Relaxed structures: BaAuSn3

In BaAuSn3, one Au atom in 5 was replaced by Pd, Cd or In. All runs used one cell of 25 atoms, in which the atoms and the lattice relaxed.

BaAuSn3 (I4mm), relaxed in HSE06:
{"group": "I4mm", "cell": {"a": 5.027, "c": 11.28}, "sites": [["Au", "2a", 0, 0, 0.3587], ["Ba", "2a", 0, 0, 0.001], ["Sn", "2a", 0, 0, 0.6001], ["Sn", "4b", 0, 0.5, 0.249]]}

Pd substituting for Au in BaAuSn3 (I4mm), 1 in 5, relaxed in r2SCAN:
{"group": "I4", "cell": {"a": 11.226, "c": 11.243}, "sites": [["Au", "8c", 0.1014, 0.6989, 0.9429], ["Ba", "2a", 0, 0, 0.7983], ["Ba", "8c", 0.1018, 0.6988, 0.2983], ["Pd", "2a", 0, 0, 0.4461], ["Sn", "2a", 0, 0, 0.2084], ["Sn", "4b", 0, 0.5, 0.0506], ["Sn", "8c", 0.0975, 0.1953, 0.5469], ["Sn", "8c", 0.0991, 0.1986, 0.0509], ["Sn", "8c", 0.1004, 0.7003, 0.7001]]}

Pd substituting for Au in BaAuSn3 (I4mm), 1 in 5, relaxed in PBEsol:
{"group": "I4", "cell": {"a": 11.122, "c": 11.114}, "sites": [["Au", "8c", 0.1013, 0.6991, 0.3429], ["Ba", "2a", 0, 0, 0.1972], ["Ba", "8c", 0.1017, 0.6988, 0.6975], ["Pd", "2a", 0, 0, 0.8464], ["Sn", "2a", 0, 0, 0.6098], ["Sn", "4b", 0, 0.5, 0.4507], ["Sn", "8c", 0.0977, 0.1957, 0.9467], ["Sn", "8c", 0.099, 0.1985, 0.4511], ["Sn", "8c", 0.1003, 0.7006, 0.1008]]}

Pd substituting for Au in BaAuSn3 (I4mm), 1 in 5, relaxed in HSE06:
{"group": "I4", "cell": {"a": 11.165, "c": 11.314}, "sites": [["Au", "8c", 0.1012, 0.699, 0.9411], ["Ba", "2a", 0, 0, 0.7978], ["Ba", "8c", 0.1017, 0.699, 0.2984], ["Pd", "2a", 0, 0, 0.4456], ["Sn", "2a", 0, 0, 0.2091], ["Sn", "4b", 0, 0.5, 0.0512], ["Sn", "8c", 0.0977, 0.1955, 0.5475], ["Sn", "8c", 0.0991, 0.1984, 0.0516], ["Sn", "8c", 0.1003, 0.7004, 0.7003]]}

Cd substituting for Au in BaAuSn3 (I4mm), 1 in 5, relaxed in r2SCAN:
{"group": "I4", "cell": {"a": 11.417, "c": 11.169}, "sites": [["Au", "8c", 0.0963, 0.7006, 0.3438], ["Ba", "2a", 0, 0, 0.2036], ["Ba", "8c", 0.0976, 0.6989, 0.6994], ["Cd", "2a", 0, 0, 0.8369], ["Sn", "2a", 0, 0, 0.586], ["Sn", "4b", 0, 0.5, 0.4514], ["Sn", "8c", 0.1005, 0.7014, 0.0993], ["Sn", "8c", 0.1021, 0.2067, 0.9536], ["Sn", "8c", 0.1032, 0.2018, 0.4493]]}

Cd substituting for Au in BaAuSn3 (I4mm), 1 in 5, relaxed in PBEsol:
{"group": "I4", "cell": {"a": 11.307, "c": 11.034}, "sites": [["Au", "8c", 0.0965, 0.7004, 0.3439], ["Ba", "2a", 0, 0, 0.2028], ["Ba", "8c", 0.0977, 0.6993, 0.6985], ["Cd", "2a", 0, 0, 0.8371], ["Sn", "2a", 0, 0, 0.5868], ["Sn", "4b", 0, 0.5, 0.4517], ["Sn", "8c", 0.1004, 0.7013, 0.1], ["Sn", "8c", 0.1017, 0.2058, 0.9534], ["Sn", "8c", 0.1032, 0.2018, 0.4493]]}

Cd substituting for Au in BaAuSn3 (I4mm), 1 in 5, relaxed in HSE06:
{"group": "I4", "cell": {"a": 11.363, "c": 11.239}, "sites": [["Au", "8c", 0.0965, 0.7007, 0.342], ["Ba", "2a", 0, 0, 0.2038], ["Ba", "8c", 0.0978, 0.6988, 0.6992], ["Cd", "2a", 0, 0, 0.836], ["Sn", "2a", 0, 0, 0.5868], ["Sn", "4b", 0, 0.5, 0.4519], ["Sn", "8c", 0.1007, 0.7013, 0.0996], ["Sn", "8c", 0.102, 0.2067, 0.9544], ["Sn", "8c", 0.103, 0.2018, 0.4499]]}

In substituting for Au in BaAuSn3 (I4mm), 1 in 5, relaxed in r2SCAN:
{"group": "I4", "cell": {"a": 11.51, "c": 11.076}, "sites": [["Au", "8c", 0.0942, 0.7021, 0.3438], ["Ba", "2a", 0, 0, 0.2031], ["Ba", "8c", 0.0957, 0.6973, 0.7001], ["In", "2a", 0, 0, 0.8415], ["Sn", "2a", 0, 0, 0.5845], ["Sn", "4b", 0, 0.5, 0.4513], ["Sn", "8c", 0.1001, 0.703, 0.0972], ["Sn", "8c", 0.1039, 0.2014, 0.45], ["Sn", "8c", 0.1041, 0.2107, 0.9535]]}

In substituting for Au in BaAuSn3 (I4mm), 1 in 5, relaxed in PBEsol:
{"group": "I4", "cell": {"a": 11.401, "c": 10.95}, "sites": [["Au", "8c", 0.0941, 0.7016, 0.3441], ["Ba", "2a", 0, 0, 0.2023], ["Ba", "8c", 0.0957, 0.6981, 0.6991], ["In", "2a", 0, 0, 0.8412], ["Sn", "2a", 0, 0, 0.5842], ["Sn", "4b", 0, 0.5, 0.4515], ["Sn", "8c", 0.0999, 0.7025, 0.0983], ["Sn", "8c", 0.104, 0.2099, 0.9537], ["Sn", "8c", 0.1041, 0.2015, 0.4497]]}

In substituting for Au in BaAuSn3 (I4mm), 1 in 5, relaxed in HSE06:
{"group": "I4", "cell": {"a": 11.462, "c": 11.137}, "sites": [["Au", "8c", 0.0944, 0.7017, 0.3425], ["Ba", "2a", 0, 0, 0.2035], ["Ba", "8c", 0.0955, 0.6971, 0.6997], ["In", "2a", 0, 0, 0.8402], ["Sn", "2a", 0, 0, 0.5847], ["Sn", "4b", 0, 0.5, 0.4524], ["Sn", "8c", 0.1006, 0.7034, 0.0976], ["Sn", "8c", 0.1034, 0.2105, 0.9541], ["Sn", "8c", 0.104, 0.2016, 0.4504]]}
